Relaxed structures: Cs3As

In Cs3As, every As atom was replaced by Sb or Bi. Each began in the structure of Cs3As, and the atoms and the lattice relaxed within its symmetry.

Cs3As (P63/mmc), unstable to distortion according to a learned potential, relaxed in r2SCAN (VASP):
{"group": "P6_3/mmc", "cell": {"a": 8.647, "c": 5.825}, "sites": [["As", "2d", "1/3", "2/3", 0.75], ["Cs", "6h", 0.1862, 0.3724, 0.25]]}

Cs3As (P63/mmc), unstable to distortion according to a learned potential, relaxed in PBEsol (GPAW):
{"group": "P6_3/mmc", "cell": {"a": 8.534, "c": 5.694}, "sites": [["As", "2d", "1/3", "2/3", 0.75], ["Cs", "6h", 0.1862, 0.3723, 0.25]]}

Cs3As (P63/mmc), unstable to distortion according to a learned potential, relaxed in PBE (VASP) (doubtful: it relaxed to a cell whose proportions differ from the given one's by over 8%):
{"group": "P6_3/mmc", "cell": {"a": 9.442, "c": 5.62}, "sites": [["As", "2d", "1/3", "2/3", 0.75], ["Cs", "6h", 0.1936, 0.3871, 0.25]]}

Cs3As (P63/mmc), unstable to distortion according to a learned potential, relaxed in WC (SIESTA):
{"group": "P6_3/mmc", "cell": {"a": 8.188, "c": 5.758}, "sites": [["As", "2d", "1/3", "2/3", 0.75], ["Cs", "6h", 0.183, 0.366, 0.25]]}

Cs3Sb (P63/mmc), unstable to distortion according to a learned potential, relaxed in r2SCAN (VASP) (doubtful):
{"group": "P6_3/mmc", "cell": {"a": 8.703, "c": 6.364}, "sites": [["Cs", "6h", 0.1837, 0.3674, 0.25], ["Sb", "2d", "1/3", "2/3", 0.75]]}

Cs3Sb (P63/mmc), unstable to distortion according to a learned potential, relaxed in PBEsol (GPAW):
{"group": "P6_3/mmc", "cell": {"a": 8.539, "c": 6.203}, "sites": [["Cs", "6h", 0.183, 0.3659, 0.25], ["Sb", "2d", "1/3", "2/3", 0.75]]}

Cs3Sb (P63/mmc), unstable to distortion according to a learned potential, relaxed in PBE (VASP):
{"group": "P6_3/mmc", "cell": {"a": 9.025, "c": 6.323}, "sites": [["Cs", "6h", 0.1863, 0.3726, 0.25], ["Sb", "2d", "1/3", "2/3", 0.75]]}

Cs3Sb (P63/mmc), unstable to distortion according to a learned potential, relaxed in WC (SIESTA):
{"group": "P6_3/mmc", "cell": {"a": 8.334, "c": 6.238}, "sites": [["Cs", "6h", 0.1817, 0.3634, 0.25], ["Sb", "2d", "1/3", "2/3", 0.75]]}

Cs3Bi (P63/mmc), unstable to distortion according to a learned potential, relaxed in r2SCAN (VASP):
{"group": "P6_3/mmc", "cell": {"a": 8.838, "c": 6.497}, "sites": [["Bi", "2d", "1/3", "2/3", 0.75], ["Cs", "6h", 0.1841, 0.3683, 0.25]]}

Cs3Bi (P63/mmc), unstable to distortion according to a learned potential, relaxed in PBEsol (GPAW):
{"group": "P6_3/mmc", "cell": {"a": 8.681, "c": 6.343}, "sites": [["Bi", "2d", "1/3", "2/3", 0.75], ["Cs", "6h", 0.1833, 0.3666, 0.25]]}

Cs3Bi (P63/mmc), unstable to distortion according to a learned potential, relaxed in PBE (VASP):
{"group": "P6_3/mmc", "cell": {"a": 9.128, "c": 6.485}, "sites": [["Bi", "2d", "1/3", "2/3", 0.75], ["Cs", "6h", 0.186, 0.3719, 0.25]]}

Cs3Bi (P63/mmc), unstable to distortion according to a learned potential, relaxed in WC (SIESTA):
{"group": "P6_3/mmc", "cell": {"a": 8.451, "c": 6.382}, "sites": [["Bi", "2d", "1/3", "2/3", 0.75], ["Cs", "6h", 0.1818, 0.3636, 0.25]]}

Cs3Sb (P63/mmc), held on the lattice of Cs3As, relaxed in r2SCAN (VASP):
{"group": "P6_3/mmc", "cell": {"a": 8.647, "c": 5.824}, "sites": [["Cs", "6h", 0.1799, 0.3599, 0.25], ["Sb", "2d", "1/3", "2/3", 0.75]]}

Cs3Sb (P63/mmc), held on the lattice of Cs3As, relaxed in PBEsol (GPAW):
{"group": "P6_3/mmc", "cell": {"a": 8.533, "c": 5.694}, "sites": [["Cs", "6h", 0.1799, 0.3599, 0.25], ["Sb", "2d", "1/3", "2/3", 0.75]]}

Cs3Sb (P63/mmc), held on the lattice of Cs3As, relaxed in PBE (VASP) (doubtful: it relaxed to a cell whose proportions differ from the given one's by over 8%):
{"group": "P6_3/mmc", "cell": {"a": 9.433, "c": 5.621}, "sites": [["Cs", "6h", 0.1871, 0.3741, 0.25], ["Sb", "2d", "1/3", "2/3", 0.75]]}

Cs3Sb (P63/mmc), held on the lattice of Cs3As, relaxed in WC (SIESTA):
{"group": "P6_3/mmc", "cell": {"a": 8.19, "c": 5.757}, "sites": [["Cs", "6h", 0.177, 0.3539, 0.25], ["Sb", "2d", "1/3", "2/3", 0.75]]}
